Relaxed structures from a DFT study of interstitial Li in GeO2 (P42/mnm)

They can include metastable forms and reference structures, such as a clean host or a free molecule. Learned potentials proposed many of the starting structures, and made any amorphous part.

A periodic cell (Ge32LiO64, charge +1), relaxed in r2SCAN:
97
Lattice="0 8.8233 -5.7402 8.8233 0 -5.7402 -8.8233 0 -5.7402" pbc="T T T"
O 0.915 8.049 -15.852
O 1.316 5.799 -14.351
O -1.311 7.47 -14.366
O 0.866 3.611 -12.927
O -0.872 5.278 -12.913
Ge -2.184 6.626 -12.918
Ge 2.203 6.635 -12.913
O -3.509 7.996 -12.945
O 0.873 7.996 -12.917
O 5.269 7.994 -12.926
O 1.226 1.479 -11.481
O -1.339 3.061 -11.481
O 3.071 3.081 -11.481
Ge -4.41 4.431 -11.481
Ge -0.009 4.43 -11.481
Ge 4.412 4.437 -11.481
O -3.079 5.798 -11.481
O 1.332 5.787 -11.48
O 5.737 5.788 -11.481
O -5.649 7.381 -11.481
O -1.341 7.497 -11.481
O 3.073 7.482 -11.481
O 7.448 7.474 -11.481
Ge -4.258 8.821 -11.48
O 5.281 3.579 -10.054
O -0.913 0.863 -10.016
Ge -2.236 2.234 -10.041
Ge 2.19 2.278 -10.038
O -3.546 3.584 -10.048
O 0.866 3.611 -10.035
O -5.285 5.249 -10.035
O -0.872 5.277 -10.048
O 3.539 5.277 -10.041
Ge -6.61 6.582 -10.036
Ge -2.184 6.626 -10.043
Ge 2.204 6.635 -10.048
Ge 6.593 6.627 -10.037
O -3.509 7.996 -10.017
O 0.873 7.996 -10.044
O 5.269 7.994 -10.035
Ge -4.437 0.023 -8.607
Ge 0.017 0.014 -8.614
Ge 4.386 0.023 -8.614
O -3.11 1.391 -8.595
O 1.338 1.383 -8.621
O 5.713 1.391 -8.626
O -5.735 3.06 -8.611
O -1.344 3.078 -8.619
O 3.088 3.06 -8.611
O 7.48 3.078 -8.602
Ge -4.404 4.423 -8.603
Ge -0.015 4.438 -8.603
Ge 4.419 4.422 -8.618
Ge 8.808 4.438 -8.618
O -3.074 5.782 -8.619
O 1.317 5.798 -8.611
O 5.749 5.782 -8.602
O -5.758 7.478 -8.621
O -1.311 7.47 -8.596
O 3.065 7.477 -8.6
O -0.865 0.868 -7.185
O 3.53 0.863 -7.178
Ge -2.191 2.234 -7.185
Ge 2.201 2.226 -7.172
Ge 6.588 2.234 -7.18
Ge -6.634 2.28 -7.184
O -3.542 3.579 -7.168
O 0.866 3.584 -7.18
O 5.277 3.584 -7.173
O 3.538 5.249 -7.186
O -5.285 5.277 -7.18
O -0.877 5.283 -7.168
Ge -2.23 6.627 -7.184
Ge 2.214 6.58 -7.186
O -5.336 0.811 -7.11
O 0.916 8.049 -7.11
Li -6.625 0.017 -5.747
Ge -0.001 0.027 -5.74
Ge 4.405 0.011 -5.741
Ge 8.659 0.038 -5.74
O -3.046 1.389 -5.74
O 1.332 1.378 -5.741
O 5.746 1.365 -5.74
O -1.334 3.073 -5.74
O 3.074 3.071 -5.74
Ge -0.008 4.423 -5.741
O 1.333 5.78 -5.741
O -5.336 0.81 -4.371
O -0.865 0.869 -4.296
O 3.53 0.863 -4.304
Ge -2.191 2.234 -4.296
Ge 2.201 2.225 -4.309
O 0.866 3.584 -4.302
O -0.877 5.283 -4.313
Ge 0.017 0.014 -2.868
O 1.338 1.383 -2.859
O -0.912 0.863 -1.465

A periodic cell (Ge32LiO64, charge +1), relaxed in r2SCAN:
97
Lattice="0 8.8233 -5.7402 8.8233 0 -5.7402 -8.8233 0 -5.7402" pbc="T T T"
O 0.856 7.995 -15.792
O -1.335 7.474 -14.352
O 3.059 7.493 -14.363
O 1.299 5.805 -14.341
O 0.892 3.587 -12.945
O -0.922 5.231 -12.862
Ge 2.212 6.65 -12.928
Ge -2.232 6.68 -12.928
O -3.557 8.02 -12.928
O 0.863 7.997 -12.912
O 5.266 7.999 -12.924
Ge -0.007 0.019 -11.486
O 1.322 1.39 -11.485
O -1.259 2.982 -11.481
O 3.062 3.084 -11.486
Ge 0.139 4.418 -11.492
Ge 4.401 4.44 -11.486
O 1.352 5.802 -11.487
O 5.734 5.794 -11.484
O -3.18 5.886 -11.481
O -5.761 7.479 -11.485
O -1.351 7.496 -11.484
O 3.07 7.487 -11.484
O 7.475 7.486 -11.486
Li -2.22 4.434 -11.275
O -3.514 3.631 -10.106
O -0.926 5.238 -10.106
Ge 6.605 6.641 -10.052
O 0.857 7.996 -10.055
O -0.882 0.835 -10.039
Ge -2.204 2.151 -10.037
Ge 2.215 2.218 -10.047
O 0.891 3.591 -10.029
O 5.273 3.588 -10.048
O -5.329 5.277 -10.029
O 3.534 5.283 -10.043
Ge -6.654 6.648 -10.048
Ge 2.208 6.648 -10.044
Ge -2.233 6.718 -10.035
O -3.557 8.034 -10.041
O 5.27 8 -10.046
Ge -0.002 0.01 -8.606
Ge 4.386 0.033 -8.606
O -3.104 1.386 -8.611
O 1.324 1.374 -8.623
O 5.719 1.395 -8.611
O -5.734 3.063 -8.628
O -1.355 3.067 -8.629
O 3.085 3.063 -8.602
O 7.47 3.072 -8.607
Ge -4.41 4.432 -8.617
Ge -0.029 4.436 -8.617
Ge 4.414 4.428 -8.614
Ge 8.793 4.437 -8.614
O -3.085 5.801 -8.629
O 1.296 5.805 -8.629
O 5.738 5.795 -8.605
O -1.334 7.483 -8.61
O 3.056 7.491 -8.61
O -5.296 0.868 -7.18
O -0.882 0.869 -7.183
O 3.523 0.871 -7.172
Ge -6.607 2.218 -7.184
Ge -2.216 2.229 -7.176
Ge 2.172 2.216 -7.189
Ge 6.616 2.189 -7.188
O -3.547 3.591 -7.184
O 0.848 3.583 -7.188
O -5.287 5.285 -7.188
O -0.892 5.277 -7.185
O 3.493 5.281 -7.208
Ge -2.222 6.639 -7.176
Ge 2.168 6.651 -7.183
O 0.857 8.001 -7.179
O 5.307 3.637 -7.121
Ge 4.244 4.451 -5.752
Ge -4.431 0.026 -5.748
Ge -0.009 0.029 -5.744
Ge 4.394 0.015 -5.744
O -3.091 1.384 -5.746
O 1.315 1.382 -5.744
O 5.736 1.372 -5.746
O -1.349 3.074 -5.744
O 3.031 3.065 -5.747
Ge -0.017 4.428 -5.745
O 1.321 5.783 -5.747
O -5.296 0.871 -4.312
O -0.887 0.867 -4.306
O 3.527 0.872 -4.315
Ge -2.22 2.228 -4.311
Ge 2.176 2.22 -4.302
O 0.851 3.586 -4.304
O -0.889 5.281 -4.308
Ge -0.003 0.022 -2.88
Ge 4.387 0.024 -2.88
O 1.328 1.376 -2.869
O -0.883 0.849 -1.447

A periodic cell (Ge32LiO64, charge +1), relaxed in r2SCAN:
97
Lattice="0 8.8233 -5.7402 8.8233 0 -5.7402 -8.8233 0 -5.7402" pbc="T T T"
O 0.86 7.964 -15.796
O -1.347 7.476 -14.36
Ge 0.011 8.808 -14.361
Ge -0.004 4.423 -14.347
O 3.062 7.494 -14.341
O 0.852 3.554 -12.918
O -0.854 5.282 -12.914
Ge -2.202 6.621 -12.916
Ge 2.194 6.63 -12.915
O -3.548 7.968 -12.918
O 0.852 7.96 -12.913
O 5.254 8.001 -12.919
Ge 0.007 0.023 -11.48
O -1.354 3.079 -11.482
O 3.021 3.068 -11.47
Ge -4.412 4.42 -11.48
Ge 0 4.416 -11.482
Ge 4.304 4.412 -11.463
O -3.063 5.758 -11.482
O 1.352 5.754 -11.477
O -5.762 7.486 -11.486
O -1.352 7.482 -11.475
O 3.061 7.484 -11.483
O 7.467 7.515 -11.464
Ge -4.422 8.809 -11.48
Ge 0.006 8.817 -11.473
O 5.262 3.569 -10.069
O 5.254 7.946 -10.054
O -0.843 0.887 -10.036
Ge -2.2 2.226 -10.045
Ge 2.187 2.197 -10.035
O 0.838 3.539 -10.041
O -3.555 3.561 -10.037
O -5.253 5.293 -10.038
O -0.859 5.273 -10.04
O 3.548 5.294 -10.029
Ge -6.601 6.636 -10.035
Ge -2.213 6.609 -10.048
Ge 2.195 6.634 -10.047
Ge 6.615 6.616 -10.046
O -3.568 7.951 -10.035
O 0.857 7.973 -10.041
Ge 4.399 0.027 -8.62
O -3.065 1.318 -8.638
O 1.347 1.341 -8.6
O 5.756 1.359 -8.618
O -5.767 3.071 -8.612
O -1.389 3.1 -8.56
O 3.063 3.068 -8.616
O 7.467 3.082 -8.615
Ge -4.43 4.411 -8.613
Ge 0.011 4.417 -8.615
Ge 4.415 4.413 -8.606
O -3.023 5.74 -8.563
O -7.476 5.765 -8.616
O 1.352 5.762 -8.614
O 5.768 5.753 -8.615
O -1.348 7.516 -8.639
O 3.054 7.488 -8.611
Ge 4.4 8.807 -8.613
O -0.845 0.834 -7.18
O -5.258 0.871 -7.175
O 3.556 0.874 -7.173
Ge -2.218 2.069 -7.188
Ge -6.624 2.205 -7.179
Ge 2.216 2.206 -7.173
Ge 6.611 2.213 -7.176
O -3.621 3.488 -7.159
O 0.869 3.556 -7.181
O 5.265 3.553 -7.172
O -5.282 5.279 -7.18
O -0.792 5.347 -7.165
O 3.558 5.281 -7.178
Ge 2.208 6.628 -7.183
Ge -2.196 6.764 -7.19
O 0.844 7.963 -7.176
Li -2.208 4.416 -6.665
O -1.358 3.083 -5.779
O -3.055 5.753 -5.778
Ge 4.403 0.018 -5.733
O -7.475 1.346 -5.744
O -3.059 1.321 -5.722
O 1.347 1.351 -5.743
O 5.763 1.353 -5.733
O 3.059 3.08 -5.736
Ge 0.105 4.423 -5.724
O 1.388 5.764 -5.731
O -5.275 0.868 -4.314
O -0.846 0.889 -4.315
O 3.552 0.863 -4.301
Ge -2.205 2.22 -4.305
Ge 2.214 2.202 -4.309
O 0.863 3.542 -4.29
O -0.851 5.266 -4.33
Ge 0.009 0.027 -2.873
O 1.356 1.348 -2.871
O -0.864 0.869 -1.437

A periodic cell (Ge78LiO156, charge +1), relaxed in r2SCAN:
235
Lattice="0 13.235 2.8701 -13.235 0 2.8701 8.8233 4.4117 11.4803" pbc="T T T"
O -5.274 0.859 1.434
Ge -2.23 2.229 1.437
O -0.872 5.279 1.437
O -0.897 0.856 1.453
O -7.456 1.371 2.87
O -3.074 1.36 2.87
O 1.344 1.364 2.855
O -10.166 3.073 2.87
O -5.753 3.072 2.87
O -1.351 3.07 2.867
Ge -8.811 4.427 2.87
Ge -4.411 4.42 2.874
Ge -0.011 4.428 2.876
O -7.47 5.763 2.87
O -3.068 5.762 2.87
O 1.343 5.766 2.873
O -5.756 7.473 2.87
O -1.354 7.472 2.87
Ge -0.014 8.808 2.87
O -3.072 10.163 2.87
O -1.369 11.864 2.87
O -9.737 0.803 4.242
O 0.913 12.433 4.242
Ge -6.6 2.224 4.315
Ge -2.205 2.207 4.305
Ge 2.201 2.212 4.307
Ge -11.047 2.273 4.314
O -12.381 3.592 4.309
O -7.96 3.557 4.303
O -3.553 3.555 4.306
O 0.857 3.557 4.302
O -9.682 5.268 4.306
O -5.267 5.268 4.311
O -0.863 5.272 4.311
Ge -11.03 6.617 4.305
Ge -6.608 6.613 4.308
Ge -2.209 6.614 4.308
Ge 2.208 6.614 4.308
O -7.953 7.955 4.303
O -3.55 7.961 4.304
O 0.859 7.966 4.306
O -9.679 9.642 4.301
O -5.262 9.67 4.309
O -0.863 9.677 4.303
Ge -6.595 11.005 4.303
Ge -2.223 11.01 4.314
O -3.551 12.376 4.306
O -7.498 1.358 5.725
O -10.157 3.061 5.739
O -5.756 3.066 5.749
O -1.346 3.063 5.739
O 3.065 3.063 5.739
Ge -8.812 4.42 5.742
Ge -4.403 4.412 5.746
Ge 0 4.41 5.744
O -7.468 5.758 5.743
O -3.063 5.758 5.744
O 1.345 5.757 5.741
O -10.165 7.468 5.74
O -5.753 7.47 5.744
O -1.351 7.472 5.742
O 3.067 7.467 5.744
Ge -8.807 8.799 5.741
Ge -4.404 8.808 5.744
Ge -0.01 8.813 5.741
O -11.894 10.162 5.74
O -7.478 10.17 5.741
O -3.065 10.167 5.748
O 1.332 10.174 5.738
O -10.068 11.775 5.74
O -5.757 11.885 5.74
O -1.327 11.878 5.725
Li -11.031 13.233 5.734
Ge -8.669 13.221 5.74
Ge -4.409 13.239 5.74
Ge 0.015 13.236 5.734
Ge -6.624 2.202 7.177
Ge -2.205 2.204 7.174
O -7.963 3.553 7.176
O -3.55 3.552 7.181
O 0.858 3.552 7.178
O 5.274 3.554 7.18
O -9.679 5.267 7.175
O -5.264 5.266 7.181
O -0.859 5.266 7.18
O 3.55 5.266 7.176
Ge -6.606 6.609 7.181
Ge -2.203 6.611 7.18
Ge 2.203 6.613 7.177
O -7.952 7.954 7.179
O -3.547 7.959 7.18
O 0.857 7.964 7.175
O -9.679 9.642 7.18
O -5.262 9.67 7.175
O -0.859 9.68 7.175
O 3.549 9.678 7.167
Ge -11.012 10.961 7.184
Ge -6.594 11.007 7.178
Ge -2.198 11.032 7.176
Ge 2.208 11.026 7.174
O -7.928 12.38 7.193
O -3.547 12.379 7.17
O 0.868 12.382 7.163
O -5.274 14.093 7.176
O -0.855 14.092 7.164
O -5.756 3.062 8.611
O -1.346 3.06 8.614
O 3.062 3.063 8.612
Ge -8.821 4.411 8.613
Ge -4.409 4.408 8.617
Ge -0.001 4.407 8.615
Ge 4.407 4.412 8.612
O -7.471 5.755 8.615
O -3.064 5.757 8.617
O 1.341 5.756 8.613
O 5.749 5.767 8.612
O -5.752 7.472 8.616
O -1.346 7.472 8.615
O 3.059 7.473 8.612
Ge -8.813 8.805 8.616
Ge -4.404 8.82 8.613
Ge -0.001 8.823 8.61
Ge 4.402 8.827 8.607
O -7.477 10.167 8.606
O -3.061 10.173 8.608
O 1.345 10.174 8.606
O -10.169 11.873 8.594
O -5.75 11.88 8.609
O -1.343 11.89 8.607
O 3.063 11.889 8.603
Ge -8.839 13.237 8.604
Ge -4.409 13.235 8.609
Ge -0.001 13.239 8.605
Ge 4.408 13.238 8.605
O -3.063 14.583 8.608
O 1.345 14.586 8.606
Ge -6.613 6.613 10.049
Ge -2.209 6.62 10.046
Ge 2.196 6.615 10.045
Ge 6.593 6.64 10.042
O 0.857 7.967 10.046
O 5.26 7.976 10.045
O -5.274 9.685 10.039
O -0.858 9.683 10.046
O 3.546 9.688 10.04
Ge -6.623 11.033 10.042
Ge -2.205 11.033 10.044
Ge 2.202 11.035 10.041
O -7.972 12.382 10.034
O -3.552 12.381 10.044
O 0.857 12.381 10.04
O 5.263 12.381 10.041
O -9.694 14.091 10.033
O -5.276 14.093 10.041
O -0.859 14.094 10.042
O 3.548 14.094 10.04
Ge 2.204 15.441 10.046
O -3.542 3.555 10.058
O 0.853 3.554 10.056
O -5.263 5.264 10.057
O -0.869 5.263 10.057
O 3.545 5.267 10.05
O -7.962 7.962 10.051
O -3.551 7.968 10.053
Ge -4.397 4.409 11.487
Ge -0.016 4.41 11.486
Ge 4.407 4.408 11.48
Ge 8.667 4.425 11.48
O -3.067 5.773 11.496
O 1.325 5.768 11.496
O 5.755 5.762 11.48
O -5.759 7.479 11.485
O -1.333 7.472 11.482
O 3.064 7.479 11.472
O 7.477 7.477 11.479
Ge -4.422 8.841 11.475
Ge 0.008 8.834 11.48
Ge 4.403 8.838 11.477
O -7.484 10.175 11.474
O -3.068 10.179 11.477
O 1.349 10.175 11.479
O 5.752 10.176 11.476
O -5.766 11.892 11.476
O -1.347 11.889 11.479
O 3.062 11.889 11.476
Ge -4.415 13.236 11.478
Ge -0.002 13.236 11.476
Ge 4.403 13.235 11.475
O -7.48 14.585 11.48
O -3.066 14.583 11.482
O 1.345 14.583 11.481
O 5.755 14.581 11.472
O -5.308 5.267 12.897
Ge 2.221 6.637 12.907
Ge -2.224 6.685 12.907
O -3.557 8.005 12.911
O 0.862 7.969 12.917
O 5.26 7.976 12.912
O -5.284 9.693 12.912
O -0.861 9.681 12.915
O 3.55 9.685 12.916
Ge -6.63 11.037 12.909
Ge -2.21 11.032 12.913
Ge 2.209 11.032 12.913
Ge 6.606 11.033 12.913
O -3.557 12.379 12.915
O 0.862 12.374 12.909
O 5.266 12.379 12.91
O -5.273 14.093 12.915
O -0.858 14.088 12.919
O 3.551 14.092 12.914
O 7.959 14.09 12.918
Ge -6.613 15.445 12.915
Ge -2.202 15.434 12.913
Ge 2.203 15.439 12.916
Ge 6.599 15.423 12.906
O 5.272 16.789 12.915
O -0.914 5.214 12.977
Ge -4.43 8.847 14.35
O -5.768 11.889 14.348
O -1.344 11.881 14.348
Ge -4.424 13.227 14.349
Ge 0.01 13.218 14.344
Ge 4.41 13.227 14.347
O -3.168 5.871 14.35
O -3.071 10.179 14.35
O -3.079 14.585 14.351
O 1.349 14.576 14.354
O -5.739 16.289 14.366
O -1.345 16.282 14.365
O 3.072 16.287 14.351
O -3.554 12.379 15.785
Ge -2.188 15.372 15.776
O -3.499 16.843 15.848
O 0.895 16.79 15.767

A periodic cell (Ge78LiO156, charge +1), relaxed in r2SCAN:
235
Lattice="0 13.235 2.8701 -13.235 0 2.8701 8.8233 4.4117 11.4803" pbc="T T T"
Ge 0.002 0.009 0.002
O -5.272 0.855 1.436
O -0.855 0.856 1.44
Ge -2.195 2.202 1.437
O -0.851 5.259 1.439
O -3.055 1.348 2.872
O 1.347 1.346 2.873
O -7.482 1.355 2.873
O -10.178 3.06 2.87
O -5.753 3.056 2.869
O -1.341 3.059 2.873
Ge -8.838 4.396 2.869
Ge -4.395 4.387 2.868
Ge 0.006 4.396 2.873
O -7.483 5.749 2.869
O -3.066 5.758 2.871
O 1.346 5.755 2.878
O -5.665 7.372 2.873
O -1.345 7.472 2.869
Ge -4.259 8.812 2.863
Ge 0.003 8.826 2.869
O -3.042 10.194 2.87
O -1.34 11.896 2.87
O -7.917 8.014 4.248
O -5.32 9.634 4.248
O -9.687 0.861 4.311
Ge -11.035 2.203 4.307
Ge -6.615 2.202 4.307
Ge -2.194 2.198 4.311
Ge 2.208 2.198 4.309
O -12.375 3.55 4.304
O -3.539 3.542 4.307
O 0.864 3.546 4.31
O -7.963 3.555 4.306
O -5.266 5.226 4.309
O -9.688 5.264 4.303
O -0.851 5.258 4.305
Ge -6.6 6.531 4.316
Ge -11.046 6.597 4.313
Ge -2.183 6.596 4.307
Ge 2.213 6.619 4.305
O -3.519 7.969 4.319
O 0.865 7.966 4.3
O -9.718 9.678 4.319
O -0.862 9.681 4.305
Ge -2.188 11.047 4.314
Ge -6.636 11.116 4.317
O -3.548 12.381 4.303
O 0.859 12.378 4.305
O -10.176 3.058 5.741
O -5.755 3.055 5.743
O -1.341 3.06 5.746
O 3.066 3.06 5.744
Ge -8.836 4.397 5.741
Ge -4.399 4.391 5.746
Ge 0.008 4.408 5.743
O -7.494 5.759 5.742
O -3.066 5.756 5.735
O 1.35 5.761 5.738
O -10.151 7.466 5.725
O -5.758 7.459 5.721
O -1.34 7.469 5.738
O 3.069 7.477 5.737
Ge -8.813 8.825 5.734
Ge -4.425 8.824 5.733
Ge 0.003 8.822 5.739
O -11.896 10.181 5.739
O -7.48 10.19 5.722
O -3.085 10.181 5.725
O 1.349 10.171 5.737
O -10.173 11.893 5.735
O -5.743 11.889 5.743
O -1.344 11.889 5.748
Ge -4.397 13.246 5.742
Ge 0.008 13.234 5.745
Ge -8.837 13.254 5.747
Ge -6.619 2.201 7.176
O -3.549 3.55 7.181
O -7.966 3.551 7.174
O 0.861 3.556 7.182
O 5.269 3.555 7.176
O -9.683 5.266 7.174
O -5.274 5.265 7.166
O -0.862 5.272 7.17
O 3.553 5.269 7.175
Ge -6.615 6.616 7.175
Ge -2.21 6.62 7.171
Ge 2.207 6.62 7.174
O -7.954 7.973 7.162
O -3.561 7.969 7.163
O 0.86 7.968 7.174
O -9.678 9.681 7.164
O -5.284 9.678 7.161
O -0.864 9.681 7.17
O 3.553 9.682 7.171
Ge -11.028 11.03 7.174
Ge -6.624 11.034 7.177
Ge -2.211 11.026 7.176
Ge 2.206 11.027 7.174
O -7.966 12.382 7.17
O -3.55 12.378 7.176
O 0.862 12.375 7.18
O -5.267 14.091 7.175
O -0.853 14.089 7.179
O -5.763 3.062 8.611
O -1.347 3.067 8.613
O 3.077 3.058 8.613
Ge -8.824 4.411 8.61
Ge -4.421 4.416 8.607
Ge -0.008 4.426 8.605
Ge 4.418 4.42 8.609
O -7.479 5.763 8.605
O -3.072 5.763 8.604
O 1.344 5.766 8.607
O 5.76 5.762 8.608
O -5.761 7.477 8.604
O -1.354 7.48 8.605
O 3.065 7.477 8.609
Ge -8.824 8.827 8.605
Ge -4.415 8.826 8.603
Ge -0.003 8.824 8.608
Ge 4.41 8.825 8.606
O -7.479 10.174 8.606
O -3.069 10.172 8.608
O 1.346 10.171 8.611
O -10.169 11.886 8.609
O -5.759 11.886 8.608
O -1.345 11.885 8.611
O 3.065 11.884 8.613
Ge -8.823 13.233 8.614
Ge -4.41 13.234 8.612
Ge 0.002 13.231 8.615
Ge 4.41 13.23 8.615
O -7.478 14.581 8.611
O -3.059 14.578 8.614
O 1.348 14.579 8.617
O -3.562 3.565 10.045
O 0.856 3.586 10.042
O -5.277 5.276 10.04
O -0.872 5.28 10.04
O 3.552 5.269 10.045
Ge -6.622 6.623 10.041
Ge -2.218 6.625 10.039
Ge 2.203 6.62 10.042
Ge 6.619 6.621 10.042
O -7.966 7.969 10.039
O -3.561 7.969 10.039
O 0.855 7.968 10.045
O 5.272 7.963 10.04
O -5.275 9.683 10.039
O -0.861 9.682 10.044
O 3.553 9.678 10.048
Ge -6.619 11.031 10.046
Ge -2.202 11.032 10.044
Ge 2.209 11.023 10.043
O -7.965 12.376 10.048
O -3.549 12.377 10.05
O -9.682 14.089 10.05
O -5.272 14.089 10.046
Ge -2.201 15.435 10.048
Ge 2.203 15.442 10.046
O 0.869 12.377 10.056
O 5.265 12.378 10.056
O -0.852 14.087 10.055
O 3.543 14.088 10.056
Ge -4.42 4.427 11.477
Ge -0.018 4.436 11.476
Ge 4.424 4.428 11.48
O -3.072 5.765 11.476
O 1.341 5.767 11.479
O 5.765 5.763 11.48
O -5.762 7.477 11.476
O -1.356 7.478 11.477
O 3.067 7.47 11.478
O 7.479 7.474 11.479
Ge -4.421 8.823 11.474
Ge -0.011 8.817 11.478
Ge 4.419 8.81 11.474
O -7.478 10.172 11.48
O -3.069 10.168 11.471
O 1.334 10.175 11.482
O 5.761 10.165 11.483
O -5.761 11.887 11.482
O -1.33 11.877 11.494
O 3.066 11.874 11.494
Ge -4.415 13.235 11.482
Ge 0.014 13.23 11.485
Ge 4.397 13.236 11.485
O -7.482 14.58 11.483
O -3.074 14.59 11.481
O 1.345 14.592 11.494
O 5.74 14.591 11.495
O -5.274 5.274 12.916
O -0.873 5.279 12.915
Ge -2.217 6.622 12.912
Ge 2.205 6.618 12.915
O -3.557 7.967 12.909
O 0.857 7.967 12.914
O 5.282 7.956 12.912
O 3.555 9.649 12.912
O -5.273 9.68 12.913
O -0.865 9.678 12.918
Ge -6.62 11.028 12.915
Ge -2.226 11.01 12.906
Ge 2.219 10.977 12.908
Ge 6.639 11.006 12.913
O -3.551 12.377 12.915
O 5.306 12.377 12.895
O -5.277 14.091 12.92
O -0.896 14.092 12.895
O 7.962 14.094 12.914
Ge -6.626 15.438 12.915
Ge -2.23 15.463 12.911
Ge 2.191 15.492 12.909
Ge 6.634 15.461 12.907
O 5.274 16.793 12.918
O 0.903 12.426 12.974
O 3.508 14.042 12.974
O -3.068 5.761 14.35
Ge -4.415 8.815 14.346
Ge -4.415 13.232 14.35
Ge -0.154 13.245 14.343
O -3.067 14.585 14.349
O -5.759 16.303 14.342
O -1.346 16.3 14.349
O 3.07 16.309 14.35
O -3.073 10.162 14.35
O -5.75 11.876 14.35
O -1.37 11.863 14.35
O 1.252 14.686 14.353
Li 2.204 13.234 14.557
O -3.55 12.376 15.786
Ge -2.229 15.463 15.786
O -3.563 16.799 15.781
O 0.852 16.832 15.789

A periodic cell (Ge32LiO64, charge +1), relaxed in r2SCAN:
97
Lattice="0 8.8233 -5.7402 8.8233 0 -5.7402 -8.8233 0 -5.7402" pbc="T T T"
O 0.832 7.937 -15.812
O -1.34 7.471 -14.356
Ge -0.004 8.822 -14.351
O 1.336 5.738 -14.329
O 0.85 3.545 -12.912
O -0.862 5.267 -12.92
Ge -2.191 6.609 -12.917
Ge 2.21 6.627 -12.914
O -3.533 7.958 -12.939
O 0.862 7.972 -12.923
O 5.256 7.958 -12.924
O 1.312 1.376 -11.456
O -1.348 3.061 -11.481
O 3.061 3.087 -11.491
Ge -0.01 4.422 -11.488
Ge 4.417 4.428 -11.48
O -3.068 5.765 -11.481
O 1.345 5.763 -11.485
O 5.753 5.76 -11.479
O -5.73 7.45 -11.457
O -1.349 7.485 -11.485
O 3.063 7.478 -11.48
O 7.438 7.469 -11.488
Ge -4.287 8.822 -11.499
Ge 4.408 8.821 -11.482
O -0.882 0.859 -10.036
Ge -2.223 2.215 -10.046
Ge 2.206 2.333 -10.029
O -3.555 3.551 -10.049
O 0.847 3.591 -10.04
O 5.263 3.553 -10.047
O -5.263 5.236 -10.04
O -0.861 5.276 -10.049
O 3.544 5.272 -10.043
Ge -6.621 6.493 -10.028
Ge -2.194 6.612 -10.048
Ge 2.2 6.621 -10.045
Ge 6.606 6.612 -10.041
O -3.534 7.968 -10.036
O 0.857 7.965 -10.048
O 5.265 7.966 -10.042
Ge 4.412 0.004 -8.611
O 1.369 1.343 -8.646
O -3.075 1.356 -8.604
O 5.746 1.355 -8.616
O -5.753 3.055 -8.604
O -1.347 3.074 -8.621
O 3.071 3.088 -8.589
O 7.469 3.068 -8.608
Ge -4.401 4.394 -8.601
Ge -0.015 4.433 -8.601
Ge 4.42 4.43 -8.611
O -3.069 5.753 -8.621
O 1.336 5.772 -8.604
O 5.762 5.759 -8.608
O -5.784 7.483 -8.645
O -1.341 7.47 -8.605
O 3.056 7.484 -8.605
Ge 0.007 8.819 -8.615
O -0.849 0.869 -7.184
O 3.545 0.854 -7.183
Ge -6.622 2.211 -7.176
Ge -2.188 2.22 -7.187
Ge 2.198 2.199 -7.173
Ge 6.598 2.218 -7.178
O 0.849 3.546 -7.183
O -3.548 3.552 -7.167
O 5.27 3.56 -7.179
O -5.265 5.28 -7.183
O -0.868 5.275 -7.167
O 3.558 5.281 -7.173
Ge -2.228 6.606 -7.186
Ge 2.207 6.616 -7.178
O -5.278 0.836 -7.141
O 0.862 7.99 -7.141
Ge 8.693 0.005 -5.759
O 1.347 5.74 -5.751
Ge -0.001 0.005 -5.742
O 1.344 1.347 -5.74
O 5.757 1.342 -5.744
O -3.029 1.358 -5.747
O -1.345 3.066 -5.738
O 3.063 3.063 -5.745
Ge -0.01 4.399 -5.741
Ge 4.417 4.405 -5.747
Li -6.623 0 -5.033
O -5.248 0.889 -4.332
O -0.858 0.861 -4.302
O 3.55 0.862 -4.308
Ge -2.199 2.215 -4.299
Ge 2.207 2.206 -4.306
O 0.863 3.554 -4.303
O -0.856 5.274 -4.307
Ge 4.401 0.008 -2.875
O 1.351 1.343 -2.865
Ge -0.013 4.396 -2.871
O -0.884 0.869 -1.46
